Relaxed structures: LaRhSi2

Films of LaRhSi2 with (001) faces were cut to different thicknesses. Each has the bulk's composition, and bare surfaces. The in-plane lattice was held at the bulk's, and all atoms relaxed.

LaRhSi2 (Cmcm), relaxed in PBEsol:
{"group": "Cmcm", "cell": {"a": 4.279, "b": 16.814, "c": 4.185}, "sites": [["La", "4c", 0, 0.1057, 0.75], ["Rh", "4c", 0, 0.3198, 0.75], ["Si", "4c", 0, 0.2493, 0.25], ["Si", "4c", 0, 0.4606, 0.75]]}

The (001) surface of LaRhSi2 (Cmcm), 4.2 Å film, relaxed in PBEsol:
8
Lattice="8.6748 0.0013 0 -1.0557 4.1461 0 0 0 15.0875" pbc="T T F"
Rh 5.204 1.322 6.502
La 1.697 0.431 6.572
Si 7.516 1.915 6.588
Si 3.575 3.115 6.56
Si 4.045 1.032 8.527
Si 0.103 2.232 8.5
La 5.922 3.716 8.516
Rh 2.415 2.824 8.585

The (001) surface of LaRhSi2 (Cmcm), 6.3 Å film, relaxed in PBEsol:
12
Lattice="8.6748 0.0013 0 -1.0557 4.1461 0 0 0 17.175" pbc="T T F"
La 1.704 0.433 6.53
Rh 5.202 1.324 6.533
Si 3.594 3.122 6.547
Si 7.534 1.918 6.58
Si 4.082 1.039 8.588
Si 0.055 2.221 8.588
Rh 2.36 2.808 8.588
La 5.906 3.711 8.588
La 1.704 0.433 10.645
Rh 5.202 1.324 10.642
Si 7.534 1.918 10.595
Si 3.594 3.122 10.629

The (001) surface of LaRhSi2 (Cmcm), 8.4 Å film, relaxed in PBEsol:
16
Lattice="8.6748 0.0013 0 -1.0557 4.1461 0 0 0 19.2626" pbc="T T F"
La 1.729 0.439 6.527
Rh 5.221 1.328 6.474
Si 3.623 3.129 6.527
Si 7.553 1.922 6.603
Si 4.105 1.044 8.557
Si 0.095 2.231 8.598
Rh 2.402 2.818 8.571
La 5.885 3.705 8.578
La 1.735 0.441 10.685
Rh 5.218 1.328 10.691
Si 7.525 1.915 10.665
Si 3.514 3.101 10.706
Si 3.996 1.017 12.736
Si 0.066 2.223 12.66
La 5.891 3.706 12.736
Rh 2.399 2.817 12.788
